Relaxed structures: WMo

In WMo, every W atom was replaced by Ag or Ta. Each began in the structure of WMo, and the atoms and the lattice relaxed within its symmetry.

WMo (P4/nmm), relaxed in AM05 (VASP):
{"group": "P4/nmm", "origin": 2, "cell": {"a": 3.138, "c": 6.28}, "sites": [["Mo", "2c", 0.25, 0.25, 0.6243], ["W", "2c", 0.25, 0.25, 0.126]]}

WMo (P4/nmm), relaxed in PBE (SIESTA):
{"group": "P4/nmm", "origin": 2, "cell": {"a": 3.177, "c": 6.358}, "sites": [["Mo", "2c", 0.25, 0.25, 0.6244], ["W", "2c", 0.25, 0.25, 0.1261]]}

AgMo (P4/nmm), unstable to distortion according to a learned potential, relaxed in PBEsol (our DFT code) (doubtful):
{"group": "P4/nmm", "origin": 2, "cell": {"a": 3.246, "c": 6.152}, "sites": [["Ag", "2c", 0.25, 0.25, 0.1208], ["Mo", "2c", 0.25, 0.25, 0.5995]]}

AgMo (P4/nmm), unstable to distortion according to a learned potential, relaxed in AM05 (VASP):
{"group": "P4/nmm", "origin": 2, "cell": {"a": 3.24, "c": 6.156}, "sites": [["Ag", "2c", 0.25, 0.25, 0.121], ["Mo", "2c", 0.25, 0.25, 0.5996]]}

AgMo (P4/nmm), unstable to distortion according to a learned potential, relaxed in r2SCAN (our DFT code):
{"group": "P4/nmm", "origin": 2, "cell": {"a": 3.254, "c": 6.307}, "sites": [["Ag", "2c", 0.25, 0.25, 0.1218], ["Mo", "2c", 0.25, 0.25, 0.5966]]}

AgMo (P4/nmm), unstable to distortion according to a learned potential, relaxed in PBE (SIESTA):
{"group": "P4/nmm", "origin": 2, "cell": {"a": 3.263, "c": 6.468}, "sites": [["Ag", "2c", 0.25, 0.25, 0.1248], ["Mo", "2c", 0.25, 0.25, 0.5942]]}

TaMo (P4/nmm), relaxed in AM05 (VASP):
{"group": "P4/nmm", "origin": 2, "cell": {"a": 3.18, "c": 6.457}, "sites": [["Mo", "2c", 0.25, 0.25, 0.6182], ["Ta", "2c", 0.25, 0.25, 0.1322]]}

TaMo (P4/nmm), relaxed in r2SCAN (our DFT code):
{"group": "P4/nmm", "origin": 2, "cell": {"a": 3.201, "c": 6.521}, "sites": [["Mo", "2c", 0.25, 0.25, 0.6176], ["Ta", "2c", 0.25, 0.25, 0.1327]]}

TaMo (P4/nmm), held on the lattice of WMo, relaxed in PBEsol (our DFT code):
{"group": "P4/nmm", "origin": 2, "cell": {"a": 3.142, "c": 6.286}, "sites": [["Mo", "2c", 0.25, 0.25, 0.6194], ["Ta", "2c", 0.25, 0.25, 0.1313]]}

TaMo (P4/nmm), held on the lattice of WMo, relaxed in AM05 (VASP):
{"group": "P4/nmm", "origin": 2, "cell": {"a": 3.138, "c": 6.28}, "sites": [["Mo", "2c", 0.25, 0.25, 0.6194], ["Ta", "2c", 0.25, 0.25, 0.1314]]}

TaMo (P4/nmm), held on the lattice of WMo, relaxed in r2SCAN (our DFT code):
{"group": "P4/nmm", "origin": 2, "cell": {"a": 3.159, "c": 6.324}, "sites": [["Mo", "2c", 0.25, 0.25, 0.619], ["Ta", "2c", 0.25, 0.25, 0.1317]]}

TaMo (P4/nmm), held on the lattice of WMo, relaxed in PBE (SIESTA):
{"group": "P4/nmm", "origin": 2, "cell": {"a": 3.177, "c": 6.358}, "sites": [["Mo", "2c", 0.25, 0.25, 0.6193], ["Ta", "2c", 0.25, 0.25, 0.1315]]}
